Relaxed structures: Mn3Ga

Films of Mn3Ga with (110) faces were cut to different thicknesses. Each has the bulk's composition, and bare surfaces. The in-plane lattice was held at the bulk's, and all atoms relaxed.

The (110) surface of Mn3Ga (Fm-3m), 4.0 Å film, spin-polarized, not the ground state, relaxed in PBEsol (GPAW) (doubtful):
8
Lattice="4.0095 0 0 0 5.6703 0 0 0 14.997" pbc="T T F"
Ga 2.005 2.835 6.054
Mn 0 1.36 6.578
Mn 0 4.31 6.578
Mn 2.005 0 6.729
Mn 0 2.835 8.268
Mn 2.005 1.475 8.419
Mn 2.005 4.195 8.419
Ga 0 0 8.943

The (110) surface of Mn3Ga (Fm-3m), 6.0 Å film, spin-polarized, not the ground state, relaxed in PBEsol (GPAW) (doubtful):
12
Lattice="4.0095 0 0 0 5.6703 0 0 0 16.994" pbc="T T F"
Ga 2.005 2.835 6.022
Mn 0 1.461 6.497
Mn 0 4.209 6.497
Mn 2.005 0 6.636
Ga 0 0 8.497
Mn 2.005 1.533 8.497
Mn 0 2.835 8.497
Mn 2.005 4.137 8.497
Mn 2.005 0 10.358
Mn 0 1.461 10.497
Mn 0 4.209 10.497
Ga 2.005 2.835 10.972
